Crystal record: CuSnO3 (Pmma)

This crystal was built from CuGeO3 (Pmma) by replacing Ge by Sn.

Method
The geometry is from r2SCAN+D3(BJ) (VASP, 520 eV cutoff) under symmetry constraints. Single-point runs followed with PBEsol+SOC (VASP) and TM (VASP). Values from rev-vdW-DF2 (VASP) follow a separate relaxation.

Computing times, on virtual CPUs of a shared Intel Xeon server
Method | k-points | One run
r2SCAN+D3(BJ) (VASP) | 4×10×6 | not given
r2SCAN+D3(BJ) (GPAW) | 4×10×6 | 9.2 min on 8 CPUs
rev-vdW-DF2 (VASP) | 4×10×6 | not given
PBEsol+SOC (VASP) | 4×10×6 | not given
TM (VASP) | 4×10×6 | not given
r2SCAN+rVV10 (VASP) | 4×10×6 | not given
HSE06+D3(BJ) (VASP) | 2×6×4 | not given
PBEsol+DMFT (w2dynamics) | 10×8×6 | not given
One run is the wall time to compute the 10-atom cell from scratch, at fixed geometry with those k-points, plus any analysis of its bands, orbitals and charges, which differs between methods. DMFT's k-points and times are for primitive cells, which can have fewer atoms, and one run covers its bands and all the iterations of its loop.

The cell's proportions changed by 44% as it relaxed. A machine-learned potential finds that this structure, once disturbed, distorts and gains at least 81 meV per atom. r2SCAN+D3(BJ) tends to overstate a metal's moments. r2SCAN+D3(BJ) often misses the gap of magnetic compounds like this one. TM is Tao and Mo's meta-GGA, which comes from an expansion of the density matrix. The density of states is a broadened average over interpolated bands, and can be 20% or more from the value at the Fermi level itself. The spins were started parallel, and another order may lie lower.

Structure
The crystal is orthorhombic, Pmma (No. 51), with a = 6.567 Å, b = 3.542 Å, c = 4.967 Å. Its sites are O 2e (3/4, 0, 0.217), 4j (0.047, 1/2, 0.251); Cu 2a (0, 0, 0); Sn 2f (1/4, 1/2, 0.565).

Properties
Property | r2SCAN+D3(BJ) | rev-vdW-DF2 | PBEsol+SOC | TM
Formation energy (eV/atom) | −1.228 | −1.165 | n/a | n/a
Spin moment per atom (μB) | 0.20 | 0.20 | 0.20 | 0.20
Volume per atom (Å³) | 11.55 | 11.86 | n/a | n/a
Density of states within 0.4 eV of E_F (states/eV per atom) | 0.24 | 0.46 | 0.44 | 0.33

It has no band gap in r2SCAN+D3(BJ), and the states at the Fermi level are mainly Cu d and O p. Dynamical mean-field theory (PBEsol+DMFT in w2dynamics; U = 9.4 eV and J = 0.98 eV on Cu d; a static U of 8 eV on O p) describes the paramagnet at 600 K. Such results depend on U and J, and a gap is typically 0.6 eV off. The paramagnet is an insulator, whose gap is set by a wide band with few states. It has a gap of about 2.1 eV and unscreened d moments of up to 0.9 μB.